Relaxed structures: TaWGe2Si2

One point defect at a time was put into TaWGe2Si2: Ge vacancy; Si-on-Ge antisite; Ge-on-W antisite. The perfect cell has 24 atoms. Its lattice was held, and the atoms relaxed.

A neutral Ge vacancy in TaWGe2Si2 (P4/mmm), 24-atom cell, relaxed in r2SCAN:
{"group": "I4mm", "cell": {"a": 6.575, "c": 16.328}, "sites": [["Ge", "2a", 0, 0, 0.1614], ["Ge", "2a", 0, 0, 0.3398], ["Ge", "2a", 0, 0, 0.8292], ["Ge", "4b", 0, 0.5, 0.1633], ["Ge", "4b", 0, 0.5, 0.3373], ["Si", "8c", 0.2427, 0.2427, 0.5805], ["Si", "8c", 0.2471, 0.2471, 0.9216], ["Ta", "8c", 0.2461, 0.2461, 0.2503], ["W", "2a", 0, 0, 0.498], ["W", "2a", 0, 0, 0], ["W", "4b", 0, 0.5, 0.4986]]}

A neutral Ge vacancy in TaWGe2Si2 (P4/mmm), 24-atom cell, relaxed in PBEsol:
{"group": "I4mm", "cell": {"a": 6.545, "c": 16.325}, "sites": [["Ge", "2a", 0, 0, 0.1614], ["Ge", "2a", 0, 0, 0.3388], ["Ge", "2a", 0, 0, 0.8296], ["Ge", "4b", 0, 0.5, 0.1634], ["Ge", "4b", 0, 0.5, 0.3371], ["Si", "8c", 0.2416, 0.2416, 0.5811], ["Si", "8c", 0.247, 0.247, 0.9212], ["Ta", "8c", 0.2468, 0.2468, 0.2502], ["W", "2a", 0, 0, 0.0002], ["W", "2a", 0, 0, 0.4976], ["W", "4b", 0, 0.5, 0.4986]]}

A neutral Si-on-Ge antisite in TaWGe2Si2 (P4/mmm), 24-atom cell, relaxed in r2SCAN:
{"group": "I4mm", "cell": {"a": 6.575, "c": 16.328}, "sites": [["Ge", "2a", 0, 0, 0.1635], ["Ge", "2a", 0, 0, 0.3356], ["Ge", "2a", 0, 0, 0.8353], ["Ge", "4b", 0, 0.5, 0.1636], ["Ge", "4b", 0, 0.5, 0.3359], ["Si", "2a", 0, 0, 0.6641], ["Si", "8c", 0.2475, 0.2475, 0.5794], ["Si", "8c", 0.2495, 0.2495, 0.9216], ["Ta", "8c", 0.2484, 0.2484, 0.7492], ["W", "2a", 0, 0, 0.0003], ["W", "2a", 0, 0, 0.501], ["W", "4b", 0, 0.5, 0.5]]}

A neutral Si-on-Ge antisite in TaWGe2Si2 (P4/mmm), 24-atom cell, relaxed in PBEsol:
{"group": "I4mm", "cell": {"a": 6.545, "c": 16.325}, "sites": [["Ge", "2a", 0, 0, 0.1636], ["Ge", "2a", 0, 0, 0.3356], ["Ge", "2a", 0, 0, 0.8354], ["Ge", "4b", 0, 0.5, 0.1637], ["Ge", "4b", 0, 0.5, 0.3359], ["Si", "2a", 0, 0, 0.6641], ["Si", "8c", 0.2477, 0.2477, 0.5798], ["Si", "8c", 0.2496, 0.2496, 0.9212], ["Ta", "8c", 0.2485, 0.2485, 0.7493], ["W", "2a", 0, 0, 0.0004], ["W", "2a", 0, 0, 0.501], ["W", "4b", 0, 0.5, 0.5]]}

A neutral Ge-on-W antisite in TaWGe2Si2 (P4/mmm), 24-atom cell, relaxed in r2SCAN:
{"group": "I4/mmm", "cell": {"a": 6.575, "c": 16.328}, "sites": [["Ge", "2b", 0, 0, 0.5], ["Ge", "4e", 0, 0, 0.1648], ["Ge", "4e", 0, 0, 0.332], ["Ge", "8g", 0, 0.5, 0.1647], ["Si", "16m", 0.2404, 0.2404, 0.0796], ["Ta", "8f", 0.25, 0.25, 0.25], ["W", "2a", 0, 0, 0], ["W", "4c", 0, 0.5, 0]]}

A neutral Ge-on-W antisite in TaWGe2Si2 (P4/mmm), 24-atom cell, relaxed in PBEsol:
{"group": "I4/mmm", "cell": {"a": 6.545, "c": 16.325}, "sites": [["Ge", "2b", 0, 0, 0.5], ["Ge", "4e", 0, 0, 0.165], ["Ge", "4e", 0, 0, 0.3324], ["Ge", "8g", 0, 0.5, 0.1647], ["Si", "16m", 0.2413, 0.2413, 0.0801], ["Ta", "8f", 0.25, 0.25, 0.25], ["W", "2a", 0, 0, 0], ["W", "4c", 0, 0.5, 0]]}
